Relaxed structures: Ba2ZrTiO6

In Ba2ZrTiO6, one Ti atom in 4 was replaced by Sc, Fe or Sb. All runs used one cell of 40 atoms, in which the atoms and the lattice relaxed.

Ba2ZrTiO6 (P4mm), relaxed in r2SCAN+rVV10:
{"group": "P4mm", "cell": {"a": 5.75, "c": 4.178}, "sites": [["Ba", "2c", 0, 0.5, 0.0048], ["O", "1a", 0, 0, 0.9918], ["O", "1b", 0.5, 0.5, 0.9664], ["O", "4d", 0.2582, 0.2582, 0.4862], ["Ti", "1b", 0.5, 0.5, 0.5339], ["Zr", "1a", 0, 0, 0.4958]]}

Ba2ZrTiO6 (P4mm), relaxed in HSE06:
{"group": "P4mm", "cell": {"a": 5.743, "c": 4.194}, "sites": [["Ba", "2c", 0, 0.5, 0.0072], ["O", "1a", 0, 0, 0.9916], ["O", "1b", 0.5, 0.5, 0.9609], ["O", "4d", 0.2581, 0.2581, 0.4857], ["Ti", "1b", 0.5, 0.5, 0.5362], ["Zr", "1a", 0, 0, 0.4966]]}

Sc substituting for Ti in Ba2ZrTiO6 (P4mm), 1 in 4, spin-polarized, relaxed in r2SCAN:
40
Lattice="8.3646 0.0005 0.0167 -4.1696 5.8088 -5.8174 4.1704 5.8092 5.8172" pbc="T T T"
Ba 0.012 5.81 -5.765
Ba 4.201 5.81 -5.766
O -2.115 4.34 -4.342
O 2.073 4.405 -4.27
O 2.073 7.212 -4.27
O -2.115 7.277 -4.343
Ba 0.007 2.917 -2.871
Ba 4.195 2.908 -2.863
O 0.071 5.809 -2.871
Ti 2.121 5.809 -2.867
O 4.05 5.809 -2.863
Sc 6.293 5.81 -2.859
Ba 0.006 8.703 -2.871
Ba 4.195 8.712 -2.863
O 2.067 4.405 -1.463
O 2.067 7.212 -1.462
O 6.243 4.341 -1.39
O 6.243 7.276 -1.39
Zr 2.07 2.91 0.032
O 4.151 2.903 0.043
O 8.334 2.906 0.049
Ba 4.189 5.81 0.038
Ba 8.366 5.81 0.038
Zr 2.07 8.71 0.03
O 4.152 8.714 0.044
Zr 6.253 8.721 0.05
O 8.334 8.712 0.05
Zr 6.252 2.899 0.052
O 2.029 4.416 1.534
O 2.03 7.2 1.535
O 6.211 4.4 1.559
O 6.212 7.217 1.559
Ti 2.225 5.811 2.94
O 4.022 5.809 2.946
Ti 6.407 5.811 2.949
O 8.204 5.809 2.954
O 6.206 4.4 4.344
O 6.206 7.217 4.343
O 10.388 4.416 4.368
O 10.388 7.201 4.368

Sc substituting for Ti in Ba2ZrTiO6 (P4mm), 1 in 4, spin-polarized, relaxed in PBEsol:
40
Lattice="8.3067 -0.0002 0.0173 -4.1418 5.7749 -5.7834 4.1415 5.7746 5.7834" pbc="T T T"
Ba 0.012 5.775 -5.731
Ba 4.174 5.774 -5.73
O -2.103 4.318 -4.316
O -2.103 7.232 -4.316
O 2.056 4.379 -4.246
O 2.056 7.171 -4.246
Ba 0.006 2.897 -2.854
O 0.07 5.775 -2.854
Ba 0.006 8.652 -2.854
Ba 4.168 2.889 -2.845
Ti 2.099 5.775 -2.85
O 4.029 5.775 -2.846
Sc 6.248 5.775 -2.841
Ba 4.168 8.659 -2.845
O 2.051 4.379 -1.454
O 2.051 7.171 -1.454
O 6.198 4.317 -1.384
O 6.198 7.232 -1.384
Zr 2.056 2.895 0.03
O 4.123 2.886 0.043
O 8.276 2.889 0.049
Ba 4.162 5.774 0.04
Ba 8.306 5.774 0.041
Zr 2.056 8.654 0.031
O 4.123 8.664 0.043
O 8.276 8.661 0.049
Zr 6.209 2.88 0.054
Zr 6.209 8.669 0.055
O 2.012 4.39 1.524
O 6.165 4.374 1.549
O 2.012 7.16 1.523
O 6.165 7.176 1.548
Ti 2.205 5.774 2.926
O 4.008 5.775 2.929
Ti 6.359 5.773 2.935
O 8.161 5.775 2.938
O 6.16 4.374 4.318
O 10.313 4.39 4.342
O 6.159 7.176 4.318
O 10.313 7.159 4.343

Sc substituting for Ti in Ba2ZrTiO6 (P4mm), 1 in 4, spin-polarized, relaxed in r2SCAN+rVV10:
{"group": "I4mm", "cell": {"a": 11.59, "c": 8.33}, "sites": [["Ba", "8d", 0, 0.2493, 0.4993], ["Ba", "8d", 0, 0.2499, 0.0003], ["O", "2a", 0, 0, 0.5085], ["O", "2a", 0, 0, 0.9848], ["O", "4b", 0, 0.5, 0.4827], ["O", "8c", 0.1207, 0.1207, 0.7471], ["O", "8c", 0.1263, 0.1263, 0.2466], ["O", "8c", 0.2499, 0.2499, 0.4964], ["O", "16e", 0.1198, 0.3788, 0.7431], ["Sc", "2a", 0, 0, 0.2498], ["Ti", "2a", 0, 0, 0.7511], ["Ti", "4b", 0, 0.5, 0.266], ["Zr", "8c", 0.2495, 0.2495, 0.7473]]}

Sc substituting for Ti in Ba2ZrTiO6 (P4mm), 1 in 4, spin-polarized, relaxed in HSE06:
40
Lattice="8.3473 -0.0009 0.018 -4.163 5.7921 -5.8007 4.1618 5.7909 5.8003" pbc="T T T"
Ba 0.014 5.791 -5.745
Ba 4.191 5.79 -5.745
O 2.067 4.394 -4.258
O 2.066 7.191 -4.258
Ba 0.007 2.906 -2.862
Ba 4.185 2.896 -2.852
O 0.076 5.792 -2.862
Ti 2.113 5.791 -2.857
O 4.032 5.792 -2.854
Ba 0.008 8.674 -2.862
Ba 4.185 8.683 -2.852
Sc 6.277 5.791 -2.849
O 2.061 4.393 -1.46
O 2.061 7.192 -1.46
O 6.231 4.326 -1.384
O 6.231 7.258 -1.385
Zr 2.065 2.9 0.033
O 4.143 2.895 0.042
Ba 4.179 5.79 0.041
Ba 8.349 5.79 0.041
Zr 2.065 8.679 0.036
O 4.143 8.69 0.04
O 8.316 8.688 0.048
Zr 6.239 2.89 0.052
O 8.317 2.896 0.05
Zr 6.238 8.688 0.055
O 2.053 1.465 1.468
O 2.025 4.404 1.528
O 2.024 7.181 1.527
O 2.052 10.119 1.467
O 6.199 4.387 1.554
O 6.198 7.197 1.553
Ti 2.224 5.787 2.938
O 4.001 5.791 2.937
Ti 6.398 5.787 2.947
O 8.174 5.791 2.947
O 6.193 4.388 4.328
O 6.192 7.196 4.329
O 10.367 4.405 4.354
O 10.367 7.179 4.355

Fe substituting for Ti in Ba2ZrTiO6 (P4mm), 1 in 4, spin-polarized, relaxed in r2SCAN:
{"group": "I4mm", "cell": {"a": 11.468, "c": 8.439}, "sites": [["Ba", "8d", 0, 0.2468, 0.0018], ["Ba", "8d", 0, 0.2487, 0.5017], ["Fe", "2a", 0, 0, 0.271], ["O", "2a", 0, 0, 0.5012], ["O", "2a", 0, 0, 0.9676], ["O", "4b", 0, 0.5, 0.4805], ["O", "8c", 0.1163, 0.1163, 0.2491], ["O", "8c", 0.1234, 0.1234, 0.7418], ["O", "8c", 0.2483, 0.2483, 0.9962], ["O", "16e", 0.1205, 0.378, 0.2424], ["Ti", "2a", 0, 0, 0.7538], ["Ti", "4b", 0, 0.5, 0.2679], ["Zr", "8c", 0.2499, 0.2499, 0.2482]]}

Fe substituting for Ti in Ba2ZrTiO6 (P4mm), 1 in 4, spin-polarized, relaxed in PBEsol:
{"group": "I4mm", "cell": {"a": 11.395, "c": 8.381}, "sites": [["Ba", "8d", 0, 0.2467, 0.9984], ["Ba", "8d", 0, 0.2486, 0.4974], ["Fe", "2a", 0, 0, 0.7293], ["O", "2a", 0, 0, 0.0305], ["O", "2a", 0, 0, 0.498], ["O", "4b", 0, 0.5, 0.0181], ["O", "8c", 0.1163, 0.1163, 0.7507], ["O", "8c", 0.1233, 0.1233, 0.2586], ["O", "8c", 0.2481, 0.2481, 0.0038], ["O", "16e", 0.1204, 0.3781, 0.7585], ["Ti", "2a", 0, 0, 0.2461], ["Ti", "4b", 0, 0.5, 0.2326], ["Zr", "8c", 0.2494, 0.2494, 0.7517]]}

Fe substituting for Ti in Ba2ZrTiO6 (P4mm), 1 in 4, spin-polarized, relaxed in r2SCAN+rVV10:
{"group": "I4mm", "cell": {"a": 11.438, "c": 8.397}, "sites": [["Ba", "8d", 0, 0.2469, 0.7482], ["Ba", "8d", 0, 0.2486, 0.2486], ["Fe", "2a", 0, 0, 0.0165], ["O", "2a", 0, 0, 0.2486], ["O", "2a", 0, 0, 0.7167], ["O", "4b", 0, 0.5, 0.2289], ["O", "8c", 0.1163, 0.1163, 0.996], ["O", "8c", 0.1232, 0.1232, 0.4893], ["O", "8c", 0.2484, 0.2484, 0.7434], ["O", "16e", 0.1205, 0.3781, 0.9896], ["Ti", "2a", 0, 0, 0.5009], ["Ti", "4b", 0, 0.5, 0.0145], ["Zr", "8c", 0.2497, 0.2497, 0.9951]]}

Fe substituting for Ti in Ba2ZrTiO6 (P4mm), 1 in 4, spin-polarized, relaxed in HSE06:
{"group": "I4mm", "cell": {"a": 11.43, "c": 8.423}, "sites": [["Ba", "8d", 0, 0.2468, 0.2507], ["Ba", "8d", 0, 0.2485, 0.7508], ["Fe", "2a", 0, 0, 0.9814], ["O", "2a", 0, 0, 0.2871], ["O", "2a", 0, 0, 0.7513], ["O", "4b", 0, 0.5, 0.2739], ["O", "8c", 0.1161, 0.1161, 0.0036], ["O", "8c", 0.1234, 0.1234, 0.5112], ["O", "8c", 0.2482, 0.2482, 0.2567], ["O", "16e", 0.1205, 0.3779, 0.0106], ["Ti", "2a", 0, 0, 0.4996], ["Ti", "4b", 0, 0.5, 0.4845], ["Zr", "8c", 0.2499, 0.2499, 0.5046]]}

Sb substituting for Ti in Ba2ZrTiO6 (P4mm), 1 in 4, spin-polarized, relaxed in r2SCAN:
{"group": "I4mm", "cell": {"a": 11.621, "c": 8.31}, "sites": [["Ba", "8d", 0, 0.2519, 0.7506], ["Ba", "8d", 0, 0.254, 0.2553], ["O", "2a", 0, 0, 0.2539], ["O", "2a", 0, 0, 0.7611], ["O", "4b", 0, 0.5, 0.2693], ["O", "8c", 0.1206, 0.1206, 0.0082], ["O", "8c", 0.1235, 0.1235, 0.505], ["O", "8c", 0.2493, 0.2493, 0.7565], ["O", "16e", 0.1208, 0.3786, 0.0094], ["Sb", "2a", 0, 0, 0.0043], ["Ti", "2a", 0, 0, 0.4966], ["Ti", "4b", 0, 0.5, 0.4885], ["Zr", "8c", 0.2473, 0.2473, 0.5055]]}

Sb substituting for Ti in Ba2ZrTiO6 (P4mm), 1 in 4, spin-polarized, relaxed in PBEsol (doubtful):
{"group": "I4mm", "cell": {"a": 11.541, "c": 8.24}, "sites": [["Ba", "8d", 0, 0.2544, 0.4995], ["Ba", "8d", 0, 0.2559, 0.0033], ["O", "2a", 0, 0, 0.003], ["O", "2a", 0, 0, 0.5055], ["O", "4b", 0, 0.5, 0.0107], ["O", "8c", 0.1211, 0.1211, 0.2526], ["O", "8c", 0.1215, 0.1215, 0.7549], ["O", "8c", 0.2495, 0.2495, 0.5034], ["O", "16e", 0.1215, 0.3784, 0.2544], ["Sb", "2a", 0, 0, 0.7519], ["Ti", "2a", 0, 0, 0.2472], ["Ti", "4b", 0, 0.5, 0.2421], ["Zr", "8c", 0.2475, 0.2475, 0.2532]]}

Sb substituting for Ti in Ba2ZrTiO6 (P4mm), 1 in 4, spin-polarized, relaxed in r2SCAN+rVV10:
{"group": "I4mm", "cell": {"a": 11.584, "c": 8.273}, "sites": [["Ba", "8d", 0, 0.2527, 0.5016], ["Ba", "8d", 0, 0.2539, 0.997], ["O", "2a", 0, 0, 0.4935], ["O", "2a", 0, 0, 0.9992], ["O", "4b", 0, 0.5, 0.4853], ["O", "8c", 0.1207, 0.1207, 0.2459], ["O", "8c", 0.123, 0.123, 0.7474], ["O", "8c", 0.2497, 0.2497, 0.4965], ["O", "16e", 0.1209, 0.3786, 0.244], ["Sb", "2a", 0, 0, 0.2483], ["Ti", "2a", 0, 0, 0.7524], ["Ti", "4b", 0, 0.5, 0.263], ["Zr", "8c", 0.2474, 0.2474, 0.7472]]}
